Relaxed structures: ZnTe

In ZnTe, every Zn atom was replaced by Mn, Cd or Hg. Each began in the structure of ZnTe, and the atoms and the lattice relaxed within its symmetry.

ZnTe (P42/mnm), relaxed in PBEsol (VASP):
{"group": "P4_2/mnm", "cell": {"a": 7.402, "c": 4.31}, "sites": [["Te", "4g", 0.1866, 0.8134, 0], ["Zn", "4f", 0.1728, 0.1728, 0]]}

MnTe (P42/mnm), spin-polarized, not the ground state, relaxed in PBEsol (VASP):
{"group": "P4_2/mnm", "cell": {"a": 7.51, "c": 4.521}, "sites": [["Mn", "4f", 0.1702, 0.1702, 0], ["Te", "4g", 0.1922, 0.8078, 0]]}

CdTe (P42/mnm), relaxed in PBEsol (VASP):
{"group": "P4_2/mnm", "cell": {"a": 7.924, "c": 4.613}, "sites": [["Cd", "4f", 0.1754, 0.1754, 0], ["Te", "4g", 0.184, 0.816, 0]]}

HgTe (P42/mnm), relaxed in PBEsol (VASP):
{"group": "P4_2/mnm", "cell": {"a": 7.976, "c": 4.601}, "sites": [["Hg", "4f", 0.1805, 0.1805, 0], ["Te", "4g", 0.1793, 0.8207, 0]]}

MnTe (P42/mnm), held on the lattice of ZnTe, spin-polarized, relaxed in PBEsol (VASP):
{"group": "P4_2/mnm", "cell": {"a": 7.4, "c": 4.311}, "sites": [["Mn", "4f", 0.1287, 0.1287, 0], ["Te", "4g", 0.2165, 0.7835, 0]]}
